Co3Ni (R-3m)

The starting structure is that of Co (Fm-3m), with 1/4 of the Co replaced by Ni in one ordered arrangement.

The geometry is from PBEsol (Quantum ESPRESSO, 45 Ry cutoff) under symmetry constraints. Single-point runs followed with LDA+SOC (VASP) and r2SCAN (VASP). Values from the machine-learned potential MACE-MPA-0 follow a separate relaxation.

Computing times, on virtual CPUs of a shared AMD EPYC server
Method | k-points | One run
PBEsol (Quantum ESPRESSO) | 17×17×17 | 2.9 min on 16 CPUs
LDA+SOC (VASP) | 17×17×17 | not given
OFR2 (VASP) | 17×17×17 | not given
r2SCAN (VASP) | 17×17×17 | not given
MACE-MPA-0 | n/a | under 1 s on 1 CPU
PBEsol+DMFT (w2dynamics) | 18×18×18 | not given
One run is the wall time to compute the 4-atom cell from scratch, at fixed geometry with those k-points, plus any analysis of its bands, orbitals and charges, which differs between methods. DMFT's k-points and times are for primitive cells, which can have fewer atoms, and one run covers its bands and all the iterations of its loop.

The Fermi velocity is from interpolated bands, which at times puts it 10 to 20% too low. The density of states is a broadened average over interpolated bands, and can be 20% or more from the value at the Fermi level itself. Bulk Co3Ni was computed with parallel spins. At its relaxed geometry under PBEsol, one antiparallel start ends about 145 meV per magnetic atom higher, and no other order was tried.

Formation energy (eV/atom): PBEsol gives 0.010, MACE-MPA-0 gives 0.012
Spin moment per atom (μB): PBEsol gives 1.41, LDA+SOC gives 1.30, r2SCAN gives 1.51
Volume per atom (Å³): PBEsol gives 10.40, MACE-MPA-0 gives 10.92
Bulk modulus (GPa): MACE-MPA-0 gives 205
Density of states at E_F (states/eV per atom): PBEsol gives 1.07, LDA+SOC gives 1.18, r2SCAN gives 0.85
Mean Fermi velocity (10⁵ m/s): PBEsol gives 3.1, r2SCAN gives 3.6

It has no band gap in PBEsol, and the states at the Fermi level are mainly Co d and Ni d. Dynamical mean-field theory (PBEsol+DMFT in w2dynamics; U = 7.3 eV and J = 0.88 eV on Co d; U = 8.5 eV and J = 0.93 eV on Ni d) describes the paramagnet at 600 K. Such results depend on U and J. The paramagnet is a Fermi liquid. It has a mass enhancement of 2.1 and unscreened d moments of up to 0.7 μB.

A sample of this composition has been made, with a cell that fits Fm-3m (Evdokimenko et al., 2022).

At 0 K, MACE-MPA-0 finds no imaginary vibration in a supercell of 64 atoms.

The crystal is trigonal, R-3m (No. 166, hexagonal axes), with a = 2.447 Å, c = 24.052 Å. Its sites are Co 6c (0, 0, 0.2495), 3b (0, 0, 1/2); Ni 3a (0, 0, 0).